Computed properties of BaCeMn2O6 (P4/mmm)

This crystal was modelled from BaNdMn2O6 (P4/mmm) by replacing Nd by Ce.

Method
We optimised the atoms and lattice with plane-wave PBEsol in VASP, keeping the symmetry. We then ran the hybrid HSE06 (our DFT code) on the result. For comparison we relaxed it with the machine-learned potential MACE-MPA-0.

Computing times, on virtual CPUs of a shared AMD EPYC server
Method | k-points | One run
PBEsol (VASP) | 9×9×5 | not given
r2SCAN (VASP) | 9×9×5 | not given
HSE06 (our DFT code) | 9×9×5 | 8.2 min on 12 CPUs
MACE-MPA-0 | n/a | under 1 s on 1 CPU
One run is the wall time to compute the 10-atom cell from scratch, at fixed geometry with those k-points, plus any analysis of its bands, orbitals and charges, which differs between methods.

A machine-learned potential finds that this structure, once disturbed, distorts and gains at least 35 meV per atom. Under PBEsol, the cell relaxed in another spin state than its last run found. The relaxed state has a net moment of 7.1 μB per cell, against 7.8, and lies 0.028 eV per cell higher. The last PBEsol run on this cell left a force of 0.07 eV/Å, so it isn't at rest in the electronic state that this run found. The formation energy's elemental references include antiferromagnetic fcc Mn. Optical values are for the mean permittivity over polarisations, from direct transitions, broadened by 0.1 eV or more, and lack excitons, local fields and phonons. They have a k-mesh of their own (14×14×8), which can leave them a few per cent off. Free electrons have Gaussian fillings of 0.2 eV here, and an assumed damping of 0.1 eV. In tests on known metals, the reflectance of orange or red light was typically 5 points off, but up to 30 in coloured ones such as copper and gold. Where d or f shells are partly filled, semilocal DFT can put their empty levels several eV too low, or make an insulator a metal, and the spectrum is then far off. PBEsol: Without U the 4f levels lie too near the Fermi level. HSE06: An open 4f shell can settle in one of several states, which need not be the lowest. HSE06 tends to make a metal's bands too wide and its moments too large, so a GGA is often nearer to measurement. Bulk BaCeMn2O6 was computed with parallel spins. At its relaxed geometry under PBEsol, one antiparallel start ends about 135 meV per magnetic atom higher, and no other order was tried.

Structure
The crystal is tetragonal (P4/mmm). Its primitive cell in POSCAR format:
BaCeMn2O6
1.0
3.8552 0 0
0 3.8552 0
0 0 7.7216
O Mn Ba Ce
6 2 1 1
Direct
0.5 0.5 0
0.5 0.5 0.5
0 0.5 0.2769
0 0.5 0.7231
0.5 0 0.2769
0.5 0 0.7231
0.5 0.5 0.2542
0.5 0.5 0.7458
0 0 0
0 0 0.5

Properties
Property | Method and value
Formation energy (eV/atom) | PBEsol gives −2.541
Spin moment per atom (μB) | PBEsol gives 0.78, HSE06 gives 0.80
Volume per atom (Å³) | PBEsol gives 11.48, MACE-MPA-0 gives 12.46
Reflectance at 589 nm (%) | PBEsol gives 16.2

It has no band gap in PBEsol, and the states at the Fermi level are mainly Ce f. It has none in HSE06 either.

Stability
At 0 K, MACE-MPA-0 finds it unstable, with imaginary vibration at the zone centre (down to 72i cm⁻¹).